Cd4LaGd3Pd8 (Pm-3m)

This crystal was derived from MgLaPd2 (R-3m) by replacing Mg by Cd, then replacing 75% of the La by Gd in an ordered pattern.

PBEsol: plane-wave DFT (VASP), gave the structure
MACE-MPA-0: machine-learned potential, relaxed for itself
r2SCAN: meta-GGA DFT (VASP), at the PBEsol geometry

Computing times, on virtual CPUs of a shared AMD EPYC server
Method | k-points | One run
PBEsol (VASP) | 5×5×5 | 13 min on 16 CPUs
r2SCAN (VASP) | 5×5×5 | 58 min on 12 CPUs
MACE-MPA-0 | n/a | under 1 s on 1 CPU
One run is the wall time to compute the 16-atom cell from scratch, at fixed geometry with those k-points, plus any analysis of its bands, orbitals and charges, which differs between methods.

The cell's proportions changed by 23% as it relaxed. PBEsol: Without U the 4f levels lie too near the Fermi level. r2SCAN: Without U the 4f levels lie too near the Fermi level. The density of states is a broadened average over interpolated bands, and can be 20% or more from the value at the Fermi level itself. The spins were started parallel, and another order may lie lower.

Cubic, Pm-3m (No. 221), with a = 6.754 Å
Cd 3c (0, 1/2, 1/2), 1a (0, 0, 0)
Pd 8g (0.245, 0.245, 0.245)
Gd 3d (0, 0, 1/2)
La 1b (1/2, 1/2, 1/2)

At 0 K, MACE-MPA-0 finds no imaginary vibration at the zone centre.

Formation energy (eV/atom): PBEsol gives −0.653, MACE-MPA-0 gives −0.690
Spin moment per atom (μB): PBEsol gives 1.34, r2SCAN gives 1.37
Volume per atom (Å³): PBEsol gives 19.26, MACE-MPA-0 gives 20.45
Bulk modulus (GPa): MACE-MPA-0 gives 82
Density of states within 0.4 eV of E_F (states/eV per atom): PBEsol gives 0.57, r2SCAN gives 0.51

It has no band gap in PBEsol.